Relaxed structures: Sc4Zn3Si

One point defect at a time was put into Sc4Zn3Si: Zn vacancy (next to 8 Sc and 6 Zn); Si-on-Zn antisite (next to 8 Sc and 6 Zn); Sc-on-Zn antisite (next to 8 Sc, 3 Si and 3 Zn). The perfect cell has 32 atoms. Its lattice was held, and the atoms relaxed.

Sc4Zn3Si (R-3m), relaxed in PBEsol:
{"group": "R-3m", "cell": {"a": 4.635, "c": 22.752}, "sites": [["Sc", "6c", 0, 0, 0.1267], ["Sc", "6c", 0, 0, 0.3772], ["Si", "3b", 0, 0, 0.5], ["Zn", "3a", 0, 0, 0], ["Zn", "6c", 0, 0, 0.2559]]}

A neutral Zn vacancy (next to 8 Sc and 6 Zn) in Sc4Zn3Si (R-3m), 32-atom cell, relaxed in r2SCAN:
{"group": "R-3m", "cell": {"a": 9.354, "c": 22.974}, "sites": [["Sc", "6c", 0, 0, 0.1233], ["Sc", "6c", 0, 0, 0.3768], ["Sc", "18h", 0.004, 0.502, 0.8734], ["Sc", "18h", 0.0103, 0.5052, 0.6239], ["Si", "3b", 0, 0, 0.5], ["Si", "9d", 0, 0.5, 0.5], ["Zn", "6c", 0, 0, 0.2563], ["Zn", "9e", 0, 0.5, 0], ["Zn", "18h", 0.0015, 0.5007, 0.2554]]}

A neutral Zn vacancy (next to 8 Sc and 6 Zn) in Sc4Zn3Si (R-3m), 32-atom cell, relaxed in PBEsol:
{"group": "R-3m", "cell": {"a": 9.269, "c": 22.752}, "sites": [["Sc", "6c", 0, 0, 0.1235], ["Sc", "6c", 0, 0, 0.3766], ["Sc", "18h", 0.0042, 0.5021, 0.8733], ["Sc", "18h", 0.0103, 0.5051, 0.6239], ["Si", "3b", 0, 0, 0.5], ["Si", "9d", 0, 0.5, 0.5], ["Zn", "6c", 0, 0, 0.2557], ["Zn", "9e", 0, 0.5, 0], ["Zn", "18h", 0.0035, 0.5017, 0.2544]]}

A neutral Si-on-Zn antisite (next to 8 Sc and 6 Zn) in Sc4Zn3Si (R-3m), 32-atom cell, relaxed in r2SCAN:
{"group": "R-3m", "cell": {"a": 9.354, "c": 22.974}, "sites": [["Sc", "6c", 0, 0, 0.1257], ["Sc", "6c", 0, 0, 0.3765], ["Sc", "18h", 0.0022, 0.5011, 0.8735], ["Sc", "18h", 0.0031, 0.5016, 0.6232], ["Si", "3a", 0, 0, 0], ["Si", "3b", 0, 0, 0.5], ["Si", "9d", 0, 0.5, 0.5], ["Zn", "6c", 0, 0, 0.2568], ["Zn", "9e", 0, 0.5, 0], ["Zn", "18h", 0.0083, 0.5042, 0.2545]]}

A neutral Si-on-Zn antisite (next to 8 Sc and 6 Zn) in Sc4Zn3Si (R-3m), 32-atom cell, relaxed in PBEsol:
{"group": "R-3m", "cell": {"a": 9.269, "c": 22.752}, "sites": [["Sc", "6c", 0, 0, 0.1257], ["Sc", "6c", 0, 0, 0.3765], ["Sc", "18h", 0.0022, 0.5011, 0.8735], ["Sc", "18h", 0.0033, 0.5016, 0.6233], ["Si", "3a", 0, 0, 0], ["Si", "3b", 0, 0, 0.5], ["Si", "9d", 0, 0.5, 0.5], ["Zn", "6c", 0, 0, 0.2562], ["Zn", "9e", 0, 0.5, 0], ["Zn", "18h", 0.0077, 0.5039, 0.2541]]}

A neutral Sc-on-Zn antisite (next to 8 Sc, 3 Si and 3 Zn) in Sc4Zn3Si (R-3m), 32-atom cell, relaxed in r2SCAN:
{"group": "R3m", "cell": {"a": 9.354, "c": 22.974}, "sites": [["Sc", "3a", 0, 0, 0.1194], ["Sc", "3a", 0, 0, 0.2408], ["Sc", "3a", 0, 0, 0.3772], ["Sc", "3a", 0, 0, 0.6233], ["Sc", "3a", 0, 0, 0.8698], ["Sc", "9b", 0.0043, 0.5021, 0.3792], ["Sc", "9b", 0.009, 0.5045, 0.626], ["Sc", "9b", 0.1704, 0.3408, 0.4602], ["Sc", "9b", 0.1751, 0.3503, 0.2066], ["Si", "3a", 0, 0, 0.4967], ["Si", "9b", 0.177, 0.3541, 0.8383], ["Zn", "3a", 0, 0, 0.7445], ["Zn", "3a", 0, 0, 0.997], ["Zn", "9b", 0.009, 0.5045, 0.9975], ["Zn", "9b", 0.169, 0.3381, 0.5905], ["Zn", "9b", 0.1696, 0.3391, 0.0787]]}

A neutral Sc-on-Zn antisite (next to 8 Sc, 3 Si and 3 Zn) in Sc4Zn3Si (R-3m), 32-atom cell, relaxed in PBEsol:
{"group": "R3m", "cell": {"a": 9.269, "c": 22.752}, "sites": [["Sc", "3a", 0, 0, 0.1198], ["Sc", "3a", 0, 0, 0.2402], ["Sc", "3a", 0, 0, 0.3768], ["Sc", "3a", 0, 0, 0.6224], ["Sc", "3a", 0, 0, 0.8698], ["Sc", "9b", 0.0024, 0.5012, 0.3791], ["Sc", "9b", 0.0068, 0.5034, 0.626], ["Sc", "9b", 0.1706, 0.3413, 0.4604], ["Sc", "9b", 0.1746, 0.3491, 0.2067], ["Si", "3a", 0, 0, 0.4964], ["Si", "9b", 0.1759, 0.3518, 0.838], ["Zn", "3a", 0, 0, 0.7432], ["Zn", "3a", 0, 0, 0.9966], ["Zn", "9b", 0.0059, 0.503, 0.9985], ["Zn", "9b", 0.1697, 0.3394, 0.5901], ["Zn", "9b", 0.17, 0.3399, 0.0794]]}
